Relaxed structures from a DFT study of Ga on Nb's site in Nb2O5 (C2/c)

They can include metastable forms and reference structures, such as a clean host or a free molecule. Learned potentials proposed many of the starting structures, and made any amorphous part.

A periodic cell (GaNb19O50), relaxed in HSE06:
70
Lattice="6.3972 -7.3394 0.0298 -7.8231 -2.4465 5.3619 -4.9713 -7.3394 -5.4214" pbc="T T T"
Nb -0.658 -13.529 -4.086
Nb -3.515 -11.074 -4.053
O -5.356 -6.82 -4.053
Ga -3.564 -6.369 -4.037
O -1.737 -15.033 -3.387
O -1.72 -10.1 -3.389
O 2.864 -11.934 -2.925
O -4.244 -9.545 -2.827
O -0.783 -7.474 -2.681
O -0.709 -12.512 -2.601
O -7.147 -10.043 -2.622
O -3.25 -7.034 -2.053
O -3.153 -11.88 -2.015
O 3.159 -9.417 -1.984
Nb -1.55 -11.026 -1.485
O 0.47 -10.489 -1.512
O -6.08 -12.772 -1.367
Nb -7.824 -8.507 -1.417
Nb -4.241 -8.535 -1.371
O -6.041 -7.887 -1.381
O 0.313 -5.455 -1.374
Nb -1.487 -6.112 -1.332
Nb 2.117 -6.057 -1.318
Nb -4.384 -13.639 -1.158
Nb 2.211 -10.881 -1.172
O -8.846 -11.905 -0.737
O -2.42 -9.452 -0.72
O 3.942 -7.003 -0.664
O -2.421 -14.347 -0.624
O -2.419 -4.576 -0.605
O -4.953 -15.013 -0.188
O -4.922 -5.214 -0.187
O -4.945 -10.03 -0.127
O 1.441 -7.598 -0.113
O 1.453 -2.734 -0.101
O -7.829 -9.522 0.046
O -7.863 -14.42 0.081
O -1.459 -7.096 0.128
O -1.466 -2.192 0.124
O -1.401 -11.871 0.163
O -3.955 -12.528 0.622
O -10.323 -10.181 0.574
O -3.973 -2.797 0.586
O -3.955 -7.682 0.678
O 2.419 -5.233 0.673
Nb -8.603 -10.992 1.243
Nb -8.49 -5.94 1.203
O -6.773 -11.654 1.298
Nb -5.011 -11.014 1.35
O -0.359 -9.233 1.348
Nb -2.17 -8.635 1.338
O -6.792 -6.778 1.316
Nb -4.961 -6.155 1.326
Nb -2.114 -3.735 1.348
Nb 1.396 -8.483 1.435
O -0.348 -4.373 1.379
O -3.163 -10.124 2.013
O -3.177 -5.232 1.995
O -9.961 -7.417 2.169
O -5.665 -9.52 2.566
O 0.747 -7.065 2.582
O -5.648 -4.656 2.555
O -2.175 -7.609 2.798
O -8.564 -5.113 2.774
O -4.666 -2.126 3.343
O -4.684 -7.02 3.359
O -1.068 -10.341 4.049
Nb -2.886 -6.091 4.018
Nb -5.669 -3.628 4.035
Nb -2.866 -10.957 4.052

A periodic cell (GaNb19O50, charge -2), relaxed in HSE06:
70
Lattice="6.3972 -7.3394 0.0298 -7.8231 -2.4465 5.3619 -4.9713 -7.3394 -5.4214" pbc="T T T"
Nb -0.599 -13.536 -4.08
O -5.297 -6.781 -4.065
Nb -3.53 -11.104 -4.026
Ga -3.468 -6.14 -3.954
O -1.703 -15.036 -3.403
O -1.748 -10.113 -3.404
O 2.183 -11.953 -2.816
O -4.244 -9.529 -2.823
O -0.721 -12.504 -2.601
O -7.125 -10.055 -2.62
O -0.744 -7.59 -2.583
O -3.236 -6.993 -2.056
O -3.221 -11.896 -2.042
O 3.15 -9.436 -2.006
O -6.067 -12.755 -1.389
Nb -1.508 -11.053 -1.404
Nb 2.111 -10.979 -1.362
O 0.326 -10.372 -1.383
Nb -7.819 -8.521 -1.408
Nb -4.215 -8.515 -1.376
O -6.025 -7.892 -1.375
Nb -1.456 -6.065 -1.386
O 0.355 -5.447 -1.354
Nb 2.153 -6.07 -1.309
Nb -4.333 -13.599 -1.24
O -2.388 -14.334 -0.689
O -8.83 -11.904 -0.734
O -2.452 -9.443 -0.701
O 3.966 -7.001 -0.667
O -2.45 -4.554 -0.705
O -4.906 -14.946 -0.188
O -4.938 -10.027 -0.126
O 1.467 -7.612 -0.125
O -4.946 -5.142 -0.13
O 1.462 -2.712 -0.068
O -7.849 -14.418 0.068
O -1.462 -11.961 0.126
O -7.826 -9.508 0.069
O -1.474 -7.066 0.087
O -1.465 -2.177 0.102
O -10.307 -10.147 0.607
O -3.956 -12.561 0.678
O -3.957 -7.647 0.68
O 2.42 -5.232 0.668
O -3.95 -2.771 0.682
O -6.774 -11.644 1.289
Nb -8.635 -11.007 1.287
Nb -5.002 -11.042 1.332
O -0.355 -9.207 1.342
Nb -2.158 -8.608 1.31
O -6.755 -6.773 1.33
Nb -8.571 -6.165 1.3
O -0.379 -4.337 1.322
Nb -2.174 -3.698 1.319
Nb 1.455 -8.563 1.386
Nb -4.972 -6.127 1.356
O -3.152 -10.11 1.996
O -9.525 -7.666 1.966
O -3.163 -5.222 1.997
O -5.642 -9.522 2.572
O 0.768 -7.087 2.569
O -5.638 -4.645 2.613
O -2.169 -7.589 2.779
O -8.575 -5.157 2.781
O -4.664 -7.013 3.364
O -4.655 -2.122 3.371
Nb -2.886 -10.987 4.006
O -1.085 -10.346 4.024
Nb -2.862 -6.067 4.019
Nb -5.688 -3.609 4.098

A periodic cell (GaNb19O50, charge -1, net moment 1 μB), relaxed in HSE06:
70
Lattice="6.3972 -7.3394 0.0298 -7.8231 -2.4465 5.3619 -4.9713 -7.3394 -5.4214" pbc="T T T"
Nb -0.612 -13.536 -4.067
Nb -3.519 -11.054 -4.078
O -5.31 -6.776 -4.048
Ga -3.47 -6.194 -3.878
O -1.717 -15.027 -3.392
O -1.754 -10.114 -3.399
O 2.185 -11.958 -2.821
O -4.241 -9.522 -2.827
O -0.749 -12.484 -2.59
O -7.138 -10.056 -2.605
O -0.746 -7.593 -2.58
O -3.253 -11.885 -2.041
O 3.161 -9.441 -2.003
O -3.238 -7.005 -2.031
Nb -4.216 -13.411 -1.375
Nb -1.415 -10.996 -1.394
Nb 2.163 -10.998 -1.359
O 0.363 -10.34 -1.351
Nb -7.814 -8.537 -1.419
Nb -4.221 -8.531 -1.361
O -6.04 -7.887 -1.373
Nb -1.434 -6.072 -1.375
O -6.027 -12.848 -1.33
Nb 2.158 -6.075 -1.307
O 0.364 -5.44 -1.345
O -2.517 -14.379 -0.687
O -8.828 -11.906 -0.74
O -2.448 -9.451 -0.708
O 3.965 -6.996 -0.652
O -2.442 -4.551 -0.696
O -4.893 -15.026 -0.186
O -4.943 -10.04 -0.132
O 1.47 -7.603 -0.12
O -4.938 -5.145 -0.135
O 1.448 -2.702 -0.118
O -7.853 -14.421 0.085
O -1.478 -11.984 0.084
O -7.832 -9.508 0.065
O -1.47 -7.069 0.096
O -1.462 -2.176 0.107
O -10.31 -10.147 0.604
O -3.965 -12.565 0.677
O -3.959 -7.653 0.685
O 2.418 -5.213 0.677
O -3.945 -2.77 0.683
O -6.779 -11.643 1.293
Nb -8.63 -11 1.281
Nb -5.002 -11.047 1.338
O -0.354 -9.207 1.341
Nb -2.166 -8.602 1.325
O -6.769 -6.763 1.306
Nb -8.598 -6.166 1.31
O -0.367 -4.329 1.347
Nb -2.16 -3.709 1.325
Nb 1.455 -8.59 1.369
Nb -4.981 -6.129 1.352
O -3.156 -10.111 1.996
O -9.532 -7.678 1.983
O -3.145 -5.222 1.998
O -5.643 -9.524 2.577
O 0.755 -7.049 2.556
O -5.632 -4.635 2.595
O -2.171 -7.596 2.796
O -8.574 -5.157 2.78
O -4.656 -7.006 3.37
O -4.668 -2.103 3.351
Nb -2.884 -10.98 4.015
O -1.085 -10.339 4.015
Nb -2.881 -6.088 4.032
Nb -5.688 -3.584 4.069

A periodic cell (GaNb19O50), relaxed in DD-RSH-CAM:
70
Lattice="6.3972 -7.3394 0.0298 -7.8231 -2.4465 5.3619 -4.9713 -7.3394 -5.4214" pbc="T T T"
Nb -0.657 -13.525 -4.096
Nb -3.514 -11.066 -4.052
O -5.36 -6.801 -4.046
Ga -3.569 -6.374 -4.003
O -1.737 -15.017 -3.374
O -1.712 -10.08 -3.389
O -3.513 -4.625 -2.951
O -4.229 -9.551 -2.813
O -7.167 -10.031 -2.652
O -0.797 -7.458 -2.7
O -0.715 -12.494 -2.633
O -3.135 -11.859 -2.035
O 3.165 -9.435 -2.001
O -3.257 -7.052 -2.045
Nb -1.556 -11.023 -1.513
O 0.496 -10.515 -1.516
O -6.088 -12.819 -1.354
Nb -7.823 -8.51 -1.431
Nb -4.236 -8.549 -1.363
O -6.043 -7.924 -1.379
O 0.319 -5.491 -1.369
Nb -1.488 -6.114 -1.342
Nb 2.121 -6.068 -1.305
Nb 2.22 -10.88 -1.162
Nb -4.398 -13.67 -1.118
O -8.847 -11.913 -0.729
O -2.423 -9.463 -0.721
O 3.947 -7.021 -0.654
O -2.422 -14.356 -0.615
O -2.415 -4.588 -0.596
O -4.956 -15.038 -0.169
O -4.904 -5.207 -0.162
O -4.932 -10.024 -0.104
O 1.456 -7.582 -0.08
O 1.464 -2.722 -0.086
O -7.845 -9.53 0.02
O -7.881 -14.435 0.057
O -1.408 -11.874 0.135
O -1.481 -7.104 0.104
O -1.476 -2.207 0.095
O -3.963 -12.532 0.604
O -10.325 -10.169 0.574
O -3.977 -2.785 0.573
O -3.959 -7.673 0.674
O 2.416 -5.217 0.668
Nb -8.607 -10.973 1.233
Nb -8.477 -5.919 1.176
O -6.771 -11.611 1.298
Nb -2.181 -8.62 1.329
O -6.782 -6.739 1.314
Nb -4.95 -6.144 1.337
Nb -2.116 -3.73 1.335
Nb -5.008 -11.008 1.358
O -0.365 -9.189 1.35
O -0.349 -4.337 1.382
Nb 1.39 -8.465 1.455
O -3.163 -10.11 2.014
O -3.171 -5.222 2.005
O -9.955 -7.431 2.191
O -5.651 -9.534 2.593
O 0.76 -7.068 2.615
O -5.633 -4.66 2.58
O -8.577 -5.099 2.738
O -2.192 -7.6 2.779
O -4.672 -2.132 3.334
O -4.688 -7.034 3.36
Nb -2.87 -10.97 4.039
O -1.071 -10.377 4.049
Nb -2.9 -6.097 4.014
Nb -5.668 -3.629 4.044

A periodic cell (GaNb19O50, charge -2), relaxed in DD-RSH-CAM:
70
Lattice="6.3972 -7.3394 0.0298 -7.8231 -2.4465 5.3619 -4.9713 -7.3394 -5.4214" pbc="T T T"
Nb -0.607 -13.529 -4.087
O -5.305 -6.749 -4.062
Nb -3.525 -11.094 -4.019
Ga -3.465 -6.136 -3.947
O -1.702 -15.027 -3.395
O -1.744 -10.1 -3.4
O 2.197 -11.961 -2.791
O -4.23 -9.534 -2.802
O -0.737 -12.493 -2.624
O -7.14 -10.047 -2.64
O -0.758 -7.583 -2.606
O -3.216 -11.898 -2.052
O -3.238 -7.004 -2.063
O 3.15 -9.447 -2.012
O -6.072 -12.798 -1.387
Nb -1.513 -11.056 -1.414
Nb 2.119 -10.986 -1.353
O 0.329 -10.41 -1.383
Nb -7.823 -8.527 -1.415
Nb -4.209 -8.521 -1.369
O -6.024 -7.929 -1.377
Nb -1.462 -6.074 -1.396
O 0.354 -5.487 -1.354
Nb 2.156 -6.078 -1.3
Nb -4.329 -13.604 -1.23
O -2.385 -14.348 -0.681
O -8.826 -11.917 -0.728
O -2.452 -9.452 -0.697
O 3.967 -7.012 -0.661
O -2.445 -4.566 -0.699
O -4.889 -14.936 -0.168
O -4.923 -10.017 -0.104
O 1.482 -7.603 -0.1
O -4.931 -5.133 -0.109
O -7.867 -14.43 0.046
O -7.84 -9.518 0.046
O 1.477 -2.703 -0.049
O -1.478 -11.968 0.101
O -1.49 -7.074 0.064
O -1.481 -2.186 0.08
O -10.301 -10.142 0.598
O -3.96 -12.551 0.672
O -3.96 -7.636 0.674
O 2.409 -5.217 0.659
O -3.951 -2.76 0.681
O -6.769 -11.608 1.289
Nb -8.638 -11.002 1.278
Nb -4.995 -11.033 1.34
O -0.356 -9.169 1.342
Nb -2.163 -8.599 1.301
O -6.755 -6.732 1.33
Nb -8.575 -6.156 1.293
O -0.378 -4.297 1.325
Nb -2.179 -3.691 1.312
Nb 1.461 -8.556 1.396
Nb -4.967 -6.12 1.363
O -3.147 -10.097 2.003
O -9.52 -7.653 1.972
O -3.161 -5.211 2.001
O -5.627 -9.531 2.595
O 0.782 -7.1 2.596
O -5.621 -4.653 2.633
O -2.186 -7.582 2.758
O -8.59 -5.146 2.758
O -4.669 -7.025 3.357
O -4.658 -2.133 3.368
Nb -2.891 -10.992 3.998
O -1.083 -10.387 4.028
Nb -2.871 -6.076 4.011
Nb -5.681 -3.618 4.105

A periodic cell (GaNb19O50, charge -1, net moment 1 μB), relaxed in DD-RSH-CAM:
70
Lattice="6.3972 -7.3394 0.0298 -7.8231 -2.4465 5.3619 -4.9713 -7.3394 -5.4214" pbc="T T T"
Nb -0.619 -13.528 -4.076
Nb -3.514 -11.044 -4.073
O -5.32 -6.747 -4.042
Ga -3.47 -6.198 -3.864
O -1.715 -15.016 -3.385
O -1.752 -10.102 -3.395
O 2.199 -11.97 -2.794
O -4.227 -9.53 -2.805
O -0.767 -12.474 -2.613
O -7.154 -10.045 -2.627
O -0.761 -7.586 -2.602
O -3.257 -11.894 -2.049
O 3.16 -9.452 -2.008
O -3.24 -7.018 -2.037
Nb -4.206 -13.413 -1.368
Nb -1.421 -11.001 -1.403
Nb 2.17 -11.005 -1.35
O 0.363 -10.38 -1.351
Nb -7.822 -8.541 -1.426
Nb -4.217 -8.539 -1.352
O -6.041 -7.926 -1.373
Nb -1.44 -6.079 -1.386
O -6.023 -12.891 -1.329
Nb 2.164 -6.081 -1.298
O 0.364 -5.481 -1.347
O -2.512 -14.384 -0.685
O -8.821 -11.919 -0.736
O -2.447 -9.46 -0.704
O -2.439 -4.562 -0.691
O 3.968 -7.007 -0.647
O -4.885 -15.023 -0.16
O -4.927 -10.032 -0.109
O 1.486 -7.594 -0.097
O -4.922 -5.136 -0.112
O 1.462 -2.693 -0.099
O -7.847 -9.516 0.042
O -7.871 -14.43 0.063
O -1.495 -11.991 0.06
O -1.485 -7.076 0.073
O -1.477 -2.184 0.083
O -10.305 -10.145 0.598
O -3.969 -12.555 0.67
O -3.962 -7.641 0.68
O 2.407 -5.198 0.669
O -3.947 -2.757 0.68
O -6.774 -11.606 1.293
Nb -8.634 -10.996 1.272
Nb -4.994 -11.039 1.347
O -0.354 -9.167 1.341
Nb -2.171 -8.592 1.315
O -6.77 -6.722 1.307
Nb -8.606 -6.159 1.301
O -0.368 -4.288 1.347
Nb -2.167 -3.699 1.317
Nb 1.461 -8.583 1.378
Nb -4.975 -6.121 1.361
O -3.15 -10.098 2.002
O -9.529 -7.667 1.987
O -3.14 -5.209 2.003
O -5.626 -9.532 2.599
O 0.771 -7.056 2.58
O -5.615 -4.642 2.615
O -2.185 -7.588 2.773
O -8.592 -5.148 2.756
O -4.673 -2.113 3.347
O -4.657 -7.016 3.366
Nb -2.889 -10.986 4.006
O -1.082 -10.379 4.017
Nb -2.884 -6.097 4.024
Nb -5.68 -3.593 4.077
